Crystal record: Ti2Nb2Cu3 (P3m1)

Ti2Nb2Cu3 was derived from Ta4Cu3 (P6/mmm) by replacing 50% of the Ta by Ti in an ordered pattern, then replacing Ta by Nb.

The DFT code relaxed the cell in r2SCAN, with the DFT code's soft PAW datasets, plane waves to 500 eV, Gaussian smearing of 0.1 eV. A copy was also relaxed with the hybrid HSE06, PBEsol and the machine-learned potential PET-MAD-S 1.6.

Computing times, on virtual CPUs of a shared AMD EPYC server
Method | k-points | One run
r2SCAN | 9×9×8 | 83 s on 1 CPU
PBEsol | 9×9×8 | 55 s on 1 CPU
r2SCAN+SOC | 9×9×8 | 2.4 min on 2 CPUs
HSE06 | 7×7×7 | 65 s on 6 CPUs
HISS | 7×7×7 | 73 s on 6 CPUs
PET-MAD-S 1.6 | n/a | under 1 s on 1 CPU
One run is the wall time to compute the 7-atom cell from scratch, at fixed geometry with those k-points, plus any analysis of its bands, orbitals and charges, which differs between methods.

HSE06 tends to make a metal's bands too wide and its moments too large, so a GGA is often nearer to measurement. The density of states is a broadened average over interpolated bands, and can be 20% or more from the value at the Fermi level itself.

The crystal is trigonal (P3m1). Its primitive cell in fractional coordinates:
a, b, c = 4.903, 4.903, 4.958 Å; α, β, γ = 90°, 90°, 120°
Cu 0.5 0 0.4979
Cu 0.5 0.5 0.4979
Cu 0 0.5 0.4979
Nb 0.3333 0.6667 0.9977
Nb 0 0 0.763
Ti 0.6667 0.3333 0.0042
Ti 0 0 0.2413

At 0 K, PET-MAD-S 1.6 finds no imaginary vibration in a supercell of 56 atoms.

Method | Formation energy (eV/atom) | Volume per atom (Å³) | Bulk modulus (GPa) | Density of states at E_F (states/eV per atom)
r2SCAN | −0.043 | 14.75 | n/a | 1.05
HSE06 | 0.043 | 14.88 | n/a | 0.83
PBEsol | −0.051 | 14.41 | n/a | 1.09
PET-MAD-S 1.6 | −0.045 | 14.73 | 148 | n/a

It has no band gap in r2SCAN, and the states at the Fermi level are mainly Ti d and Nb d. It has none in HSE06 or HISS either.